Sr3P2As4I4 (P3m1)

This crystal was built from Ba3P2As4I4 (P3m1; itself made from Ba3P2S8 by substitution) by replacing Ba by Sr.

We optimised the atoms and lattice with plane-wave PBE in VASP, keeping the symmetry. For comparison we relaxed it with the machine-learned potential PET-OMAD-S.

Computing times, on virtual CPUs of a shared server
Method | k-points | One run
PBE (VASP) | 6×6×3 | 3.6 min on 4 CPUs
PET-OMAD-S | n/a | under 1 s on 1 CPU
One run is the wall time to compute the 13-atom cell from scratch, at fixed geometry with those k-points, plus any analysis of its bands, orbitals and charges, which differs between methods.

A machine-learned potential finds that this structure, once disturbed, distorts and gains at least 325 meV per atom. The density of states is a broadened average over interpolated bands, and can be 20% or more from the value at the Fermi level itself. The formation energy's elemental references include the I2 molecule and orthorhombic P.

The crystal is trigonal (P3m1). Its primitive cell in POSCAR format:
Sr3P2As4I4
1.0
6.9664 0 0
-3.4832 6.0331 0
0 0 11.5059
P As I Sr
2 4 4 3
Direct
0 0 0.2176
0.6667 0.3333 0.7636
0.1683 0.3366 0.3331
0 0 0.0283
0.6634 0.8317 0.3331
0.1683 0.8317 0.3331
0.4958 0.9915 0.629
0.0085 0.5042 0.629
0.6667 0.3333 0.0809
0.4958 0.5042 0.629
0.6667 0.3333 0.359
0 0 0.5449
0.3333 0.6667 0.1196

Property | PBE | PET-OMAD-S
Formation energy (eV/atom) | −0.383 | −0.394
Volume per atom (Å³) | 37.20 | 31.26
Density of states within 0.4 eV of E_F (states/eV per atom) | 0.60 | n/a

It has no band gap in PBE.

At 0 K, PET-OMAD-S finds it unstable, with imaginary vibration at the zone centre (down to 75i cm⁻¹).